Relaxed structures: Ge3Si4

One point defect at a time was put into Ge3Si4: Si vacancy (site 2 of 4); Ge vacancy (site 4 of 4). The perfect cell has 28 atoms. Its lattice was held, and the atoms relaxed.

Ge3Si4 (I-4m2), relaxed in r2SCAN:
{"group": "I-4m2", "cell": {"a": 3.914, "c": 38.702}, "sites": [["Ge", "2b", 0, 0, 0.5], ["Ge", "2c", 0, 0.5, 0.25], ["Ge", "4f", 0, 0.5, 0.5373], ["Ge", "4f", 0, 0.5, 0.6783], ["Si", "4e", 0, 0, 0.0731], ["Si", "4e", 0, 0, 0.2142], ["Si", "4e", 0, 0, 0.3577], ["Si", "4f", 0, 0.5, 0.1078]]}

Ge3Si4 (I-4m2), relaxed in PBEsol:
{"group": "I-4m2", "cell": {"a": 3.911, "c": 38.639}, "sites": [["Ge", "2b", 0, 0, 0.5], ["Ge", "2c", 0, 0.5, 0.25], ["Ge", "4f", 0, 0.5, 0.5374], ["Ge", "4f", 0, 0.5, 0.6783], ["Si", "4e", 0, 0, 0.0733], ["Si", "4e", 0, 0, 0.2141], ["Si", "4e", 0, 0, 0.3577], ["Si", "4f", 0, 0.5, 0.1078]]}

A neutral Si vacancy (site 2 of 4) in Ge3Si4 (I-4m2), 28-atom cell, relaxed in r2SCAN:
27
Lattice="3.9136 3.9136 0 -3.9136 3.9136 0 1.9568 -1.9568 19.3512" pbc="T T T"
Ge -1.774 1.98 0.167
Ge -1.775 5.846 0.164
Ge 0.197 2.172 1.694
Ge 0.195 5.654 1.693
Si -3.2 3.912 2.407
Si 0.668 3.911 3.726
Si -1.731 3.912 4.192
Si 1.611 2.054 5.255
Si 1.611 5.77 5.254
Ge -0.312 1.865 6.701
Ge -0.312 5.958 6.701
Si -0.254 3.912 8.063
Si 3.722 3.912 8.201
Ge 1.731 3.912 9.533
Ge 1.792 -0.001 9.575
Si 1.828 1.965 10.979
Si 1.828 5.859 10.977
Ge -0.105 1.946 12.4
Ge 3.812 1.965 12.4
Si -0.036 3.912 13.821
Si 3.883 3.913 13.835
Si 1.951 0.007 15.203
Si 1.946 3.904 15.199
Si -1.905 1.955 16.561
Si 2.013 1.957 16.593
Ge 0.054 1.954 17.998
Ge 4.018 1.957 18.013

A neutral Si vacancy (site 2 of 4) in Ge3Si4 (I-4m2), 28-atom cell, relaxed in PBEsol:
27
Lattice="3.9108 3.9108 0 -3.9108 3.9108 0 1.9554 -1.9554 19.3195" pbc="T T T"
Ge -1.806 1.996 0.196
Ge -1.806 5.827 0.19
Ge 0.168 2.213 1.737
Ge 0.164 5.605 1.736
Si -3.078 3.908 2.289
Si 0.707 3.907 3.779
Si -1.69 3.908 4.165
Si 1.612 2.046 5.235
Si 1.612 5.77 5.234
Ge -0.315 1.86 6.68
Ge -0.314 5.957 6.679
Si -0.252 3.909 8.03
Si 3.72 3.908 8.188
Ge 1.722 3.908 9.509
Ge 1.797 0 9.554
Si 1.824 1.965 10.959
Si 1.824 5.853 10.953
Ge -0.112 1.942 12.377
Ge 3.806 1.967 12.379
Si -0.042 3.908 13.798
Si 3.876 3.912 13.818
Si 1.944 0.012 15.179
Si 1.935 3.898 15.175
Si -1.917 1.954 16.527
Si 2.01 1.956 16.573
Ge 0.041 1.953 17.963
Ge 4.011 1.958 17.998

A neutral Ge vacancy (site 4 of 4) in Ge3Si4 (I-4m2), 28-atom cell, relaxed in r2SCAN:
27
Lattice="3.9136 3.9136 0 -3.9136 3.9136 0 1.9568 -1.9568 19.3512" pbc="T T T"
Ge -1.944 1.963 0
Ge 1.961 1.959 0.017
Ge -0.024 1.951 1.498
Ge -0.016 5.881 1.492
Si -0.094 3.917 2.908
Si 3.813 3.913 2.941
Si -2.058 3.916 4.292
Si 1.807 3.911 4.315
Si 1.759 1.93 5.696
Si 1.762 5.894 5.69
Ge -0.216 1.74 7.17
Ge -0.212 6.082 7.163
Si -0.727 3.914 7.868
Si 3.203 3.926 9.243
Ge 1.728 0.007 9.714
Si -1.609 1.837 10.81
Si 2.303 2.094 10.804
Ge 4.223 1.879 12.253
Ge 0.312 2.053 12.255
Si 0.249 0.008 13.63
Si 0.181 3.923 13.76
Si 2.169 3.922 15.047
Si 2.116 0.006 15.092
Si -1.835 1.953 16.449
Si 2.079 1.974 16.446
Ge 0.097 1.972 17.873
Ge 4.006 1.952 17.875

A neutral Ge vacancy (site 4 of 4) in Ge3Si4 (I-4m2), 28-atom cell, relaxed in PBEsol:
27
Lattice="3.9108 3.9108 0 -3.9108 3.9108 0 1.9554 -1.9554 19.3195" pbc="T T T"
Ge -1.941 1.963 0.003
Ge 1.96 1.957 0.025
Ge -0.023 1.947 1.508
Ge -0.012 5.884 1.501
Si -0.086 3.917 2.913
Si 3.805 3.913 2.963
Si -2.046 3.917 4.292
Si 1.801 3.914 4.335
Si 1.785 1.92 5.709
Si 1.786 5.911 5.706
Ge -0.188 1.703 7.19
Ge -0.187 6.126 7.189
Si -0.845 3.915 7.728
Si 3.182 3.915 9.258
Ge 1.706 0.004 9.677
Si -1.605 1.828 10.777
Si 2.305 2.091 10.776
Ge 4.228 1.872 12.222
Ge 0.318 2.047 12.222
Si 0.25 0.004 13.593
Si 0.18 3.915 13.736
Si 2.174 3.916 15.011
Si 2.112 0.003 15.062
Si -1.833 1.947 16.416
Si 2.08 1.972 16.41
Ge 4.005 1.947 17.844
Ge 0.102 1.973 17.839
